Computed properties of InBiPCl (R3m)

The starting structure is that of InTe (Fm-3m), with Te replaced by equal parts of P and Cl and half of the In replaced by Bi in one ordered arrangement.

How was it computed?
Structure relaxed by PBE+D3(BJ) in the program VASP. Relaxed separately: the machine-learned potential SevenNet-l3i5+D3(BJ).

Computing times, on virtual CPUs of a shared server
Method | k-points | One run
PBE+D3(BJ) (VASP) | 8×8×8 | not given
r2SCAN+D3(BJ) (GPAW) | 8×8×8 | 13 min on 2 CPUs
HSE06 (VASP) | 4×4×4 | not given
SevenNet-l3i5+D3(BJ) | n/a | under 1 s on 1 CPU
One run is the wall time to compute the 4-atom cell from scratch, at fixed geometry with those k-points, plus any analysis of its bands, orbitals and charges, which differs between methods.

The formation energy's elemental references include orthorhombic P.

What does the calculation predict?
Formation energy (eV/atom): PBE+D3(BJ) gives −0.370, SevenNet-l3i5+D3(BJ) gives −0.406
Volume per atom (Å³): PBE+D3(BJ) gives 26.70, SevenNet-l3i5+D3(BJ) gives 27.10
Bulk modulus (GPa): SevenNet-l3i5+D3(BJ) gives 37
Highest TO phonon at Γ (cm⁻¹): PBE+D3(BJ) gives 252, SevenNet-l3i5+D3(BJ) gives 241

It has no band gap in PBE+D3(BJ).

What is known of its stability?
At 0 K, PBE+D3(BJ) finds no imaginary vibration at the zone centre.

Where are the atoms?
The crystal is trigonal (R3m). Its primitive cell in extended XYZ format, in Å:
4
Lattice="2.034 3.5229 0 -2.034 3.5229 0 0 -2.3486 7.4519" pbc="T T T"
P 0 4.697 1.953
Cl 0 0 5.728
In 0 0 0.105
Bi 0 2.349 3.392

In has 3 Cl at 2.98 and 3 P at 2.99 Å; Bi has 3 Cl at 3.31 and 3 P at 2.75 Å.